W3TaS6Se2 (Imm2)

This crystal was derived from W3MoS6Se2 (Imm2; itself made from WS2 by substitution) by replacing Mo by Ta.

Method
We optimised the atoms and lattice with plane-wave PBE+D3(BJ) in VASP, keeping the symmetry.

Computing times, on virtual CPUs of a shared server
Method | k-points | One run
PBE+D3(BJ) (VASP) | 9×9×9 | 2.9 min on 8 CPUs
r2SCAN+rVV10 (VASP) | 9×9×9 | 3.9 min on 16 CPUs
One run is the wall time to compute the 12-atom cell from scratch, at fixed geometry with those k-points, plus any analysis of its bands, orbitals and charges, which differs between methods.

The density of states is a broadened average over interpolated bands, and can be 20% or more from the value at the Fermi level itself. The orbitals' densities at the program's own Fermi level add up to more than the PBE+D3(BJ) density of states. Two such values in three are over 10% too low, and some by half. The formation energy's elemental references include the S8 molecule.

Properties
Method | Formation energy (eV/atom) | Volume per atom (Å³) | Density of states within 0.4 eV of E_F (states/eV per atom)
PBE+D3(BJ) | −0.904 | 18.30 | 0.23

It has no band gap in PBE+D3(BJ), and the states at the Fermi level are mainly W d, Ta d and S p.

Structure
The crystal is orthorhombic (Imm2). Its primitive cell in POSCAR format:
W3TaS6Se2
1.0
0 -3.2256 0
-5.5829 0 0
-2.7914 1.6128 -12.1952
S Se Ta W
6 2 1 3
Direct
0.5635 0.7649 0.1269
0.6874 0.98 0.3749
0.4365 0.8918 0.8731
0.3126 0.3548 0.6251
0.0649 0.2707 0.1297
0.9351 0.4004 0.8703
0.8207 0.8475 0.6414
0.1793 0.4889 0.3586
0.5 0.1694 0
0 0.6627 0
0.25 0.0845 0.4999
0.75 0.5844 0.5001